Relaxed structures: Bi4Sb2SeTe8

One point defect at a time was put into a sheet of Bi4Sb2SeTe8: Bi vacancy (next to 2 Se and 4 Te); Se-on-Sb antisite. The perfect cell has 30 atoms. Its lattice was held, and the atoms relaxed.

A sheet of Bi4Sb2SeTe8, relaxed in r2SCAN:
30
Lattice="2.1669 11.3021 0 -8.6675 0 0 0 0 20.531" pbc="T T F"
Te -6.501 1.391 6.56
Te -2.167 1.391 6.56
Te -4.33 4.966 6.571
Te 0.003 4.966 6.571
Te -6.5 8.705 6.609
Te -2.166 8.705 6.609
Sb -6.497 3.799 8.243
Sb -2.163 3.799 8.243
Bi -6.496 11.301 8.246
Bi -2.163 11.301 8.246
Bi -4.331 7.461 8.377
Bi 0.003 7.461 8.377
Te -4.334 2.528 10.249
Te 0 2.528 10.249
Se -6.501 6.289 10.266
Se -2.167 6.289 10.266
Te -4.334 10.05 10.282
Te 0 10.05 10.282
Bi -4.337 5.117 12.154
Bi -0.003 5.117 12.154
Bi -6.505 1.277 12.285
Bi -2.171 1.277 12.285
Sb -6.504 8.778 12.288
Sb -2.17 8.778 12.288
Te -6.501 3.873 13.922
Te -2.168 3.873 13.922
Te -4.337 7.611 13.96
Te -0.003 7.611 13.96
Te -6.5 11.187 13.971
Te -2.166 11.187 13.971

A neutral Bi vacancy (next to 2 Se and 4 Te) in a sheet of Bi4Sb2SeTe8, 30-atom cell, relaxed in r2SCAN (doubtful: the cell, or its vacuum, may be too small for this result):
29
Lattice="2.1669 11.3021 0 -8.6675 0 0 0 0 20.531" pbc="T T F"
Te -5.732 8.969 6.3
Te -2.974 8.985 6.286
Te -2.158 1.413 6.572
Te -6.512 1.572 6.615
Te -4.325 4.963 6.692
Te -0.038 5.142 6.811
Bi -8.614 0.055 8.209
Bi -4.385 0.097 8.192
Sb -6.595 3.95 8.333
Sb -2.094 3.87 8.327
Bi -4.328 7.336 8.647
Te 0.003 9.908 10.164
Te -4.355 2.479 10.263
Te 0.015 2.502 10.251
Se -2.239 6.208 10.338
Te -4.33 10.057 10.294
Se -6.404 6.261 10.356
Bi -4.304 5.098 12.148
Bi -2.187 1.116 12.159
Sb -6.514 8.74 12.168
Sb -2.138 8.73 12.18
Bi -0.01 4.978 12.343
Bi -6.491 1.237 12.354
Te -2.151 3.701 13.946
Te -4.318 7.627 13.882
Te 0.001 7.616 13.91
Te -6.529 11.096 13.928
Te -2.141 11.108 13.936
Te -6.497 3.78 14.018

A neutral Bi vacancy (next to 2 Se and 4 Te) in a sheet of Bi4Sb2SeTe8, 30-atom cell, relaxed in PBEsol (doubtful: the cell, or its vacuum, may be too small for this result):
29
Lattice="2.1389 11.154 0 -8.5555 0 0 0 0 20.531" pbc="T T F"
Te -5.675 8.82 6.344
Te -2.928 8.837 6.333
Te -2.131 1.435 6.603
Te -6.426 1.553 6.635
Te -4.266 4.896 6.715
Te -0.037 5.083 6.836
Bi -8.513 0.058 8.224
Bi -4.318 0.088 8.215
Sb -2.068 3.837 8.394
Sb -6.503 3.9 8.382
Bi -4.276 7.24 8.663
Te -0.001 9.76 10.146
Te -4.303 2.465 10.25
Te 0.02 2.47 10.254
Se -2.165 6.136 10.342
Te -4.272 9.94 10.285
Se -6.368 6.167 10.363
Bi -2.16 1.098 12.145
Sb -6.429 8.606 12.117
Sb -2.112 8.597 12.114
Bi -4.252 5.024 12.154
Bi -6.402 1.219 12.343
Bi -0.007 4.94 12.293
Te -2.132 3.641 13.922
Te -4.263 7.543 13.859
Te 0 7.537 13.883
Te -6.449 10.941 13.9
Te -2.107 10.939 13.908
Te -6.4 3.748 13.999

A neutral Se-on-Sb antisite in a sheet of Bi4Sb2SeTe8, 30-atom cell, relaxed in r2SCAN:
30
Lattice="2.1669 11.3021 0 -8.6675 0 0 0 0 20.531" pbc="T T F"
Te -6.579 1.45 6.419
Te -0.253 4.92 6.459
Te -3.828 5.052 6.475
Te -6.472 8.684 6.649
Te -2.185 1.354 6.664
Te -2.156 8.721 6.664
Se -6.614 3.858 7.303
Bi -4.333 0.034 8.322
Bi 2.153 11.301 8.337
Bi -4.278 7.427 8.373
Bi 0.025 7.429 8.421
Sb -2.206 3.729 8.518
Te -4.41 2.571 10.235
Se -2.142 6.191 10.24
Te -0.043 10.03 10.228
Te 0.075 2.501 10.315
Te -4.338 10.031 10.329
Se -6.524 6.425 10.42
Bi -2.135 1.365 12.228
Bi -4.349 5.084 12.202
Bi 0.033 5.114 12.17
Sb -6.495 8.725 12.248
Bi -6.545 1.208 12.415
Sb -2.193 8.804 12.422
Te -2.167 3.868 13.945
Te -6.492 3.87 13.97
Te -4.387 7.605 13.99
Te 0.01 7.608 13.978
Te -2.122 11.17 14.026
Te 2.108 11.234 14.001

A neutral Se-on-Sb antisite in a sheet of Bi4Sb2SeTe8, 30-atom cell, relaxed in PBEsol:
30
Lattice="2.1389 11.154 0 -8.5555 0 0 0 0 20.531" pbc="T T F"
Te -6.431 1.448 6.465
Te -3.885 4.913 6.537
Te -0.378 4.904 6.52
Te -2.131 1.403 6.706
Te -6.396 8.566 6.669
Te -2.151 8.578 6.682
Se -6.424 3.876 7.324
Bi -4.279 0.03 8.322
Bi -8.551 0.007 8.351
Bi 0.005 7.318 8.423
Bi -4.273 7.33 8.451
Sb -2.149 3.667 8.627
Te -4.411 2.515 10.248
Te -0.015 9.904 10.245
Te 0.14 2.505 10.258
Se -2.125 6.166 10.303
Te -4.265 9.9 10.319
Se -6.425 6.297 10.374
Bi -2.116 1.338 12.163
Bi -4.302 5.025 12.175
Bi 0.025 5.038 12.176
Sb -6.416 8.61 12.2
Sb -2.154 8.638 12.305
Bi -6.442 1.189 12.424
Te -2.137 3.812 13.922
Te 0.017 7.519 13.943
Te -2.044 11.019 13.949
Te -6.411 3.817 13.974
Te -4.311 7.509 13.952
Te 2.047 11.043 13.956
